Trigonal CoIrAgCu from first principles

CoIrAgCu was built from RuIrAgCu (P3m1; itself made from RuIr by substitution) by replacing Ru by Co.

PBE: plane-wave DFT (VASP), gave the structure
MACE-MPA-0: machine-learned potential, relaxed for itself

Computing times, on virtual CPUs of a shared server
Method | k-points | One run
PBE (VASP) | 17×17×5 | 5.1 min on 1 CPU
MACE-MPA-0 | n/a | under 1 s on 1 CPU
One run is the wall time to compute the 4-atom cell from scratch, at fixed geometry with those k-points, plus any analysis of its bands, orbitals and charges, which differs between methods.

In a related crystal, the spin moment per atom still moved on a denser k-mesh. The plasma energy is the unscreened one, from the bands' slopes on the Fermi surface, which was sampled on a fine grid of its own, and not on the k-mesh. It is not the plasmon's energy, which is shifted by transitions between bands. Among metals that have been measured, Drude fits to optical data mostly come within 10% of such values for simple and noble metals. They are up to about 40% lower for transition metals and their compounds, and lower still for strongly correlated ones. The mean over directions is a root mean square. Spin-orbit coupling can matter with Ir: in tests on metals with 5d elements, it lowered the plasma energy by 5% typically and 17% at most. Bulk CoIrAgCu was computed with parallel spins. At its relaxed geometry under PBE, the lower of two antiparallel starts ends within 15 meV per magnetic atom, so the true order is left open.

data_CoIrAgCu
_symmetry_space_group_name_H-M 'P3m1'
_symmetry_Int_Tables_number 156
_cell_length_a 2.708
_cell_length_b 2.708
_cell_length_c 8.833
_cell_angle_alpha 90
_cell_angle_beta 90
_cell_angle_gamma 120
loop_
_atom_site_label
_atom_site_fract_x
_atom_site_fract_y
_atom_site_fract_z
Cu1 0.3333 0.6667 0.2314
Co1 0 0 0.0033
Ag1 0 0 0.4906
Ir1 0.3333 0.6667 0.7747

At 0 K, MACE-MPA-0 finds no imaginary vibration in a supercell of 64 atoms. In PBE it is unstable against its elements.

Method | Formation energy (eV/atom) | Spin moment per atom (μB) | Volume per atom (Å³) | Drude plasma energy (mean over directions), in eV
PBE | 0.181 | 0.59 | 14.03 | 5.82
MACE-MPA-0 | 0.202 | n/a | 14.09 | n/a

It has no band gap in PBE, and the states at the Fermi level are mainly Co d and Ir d.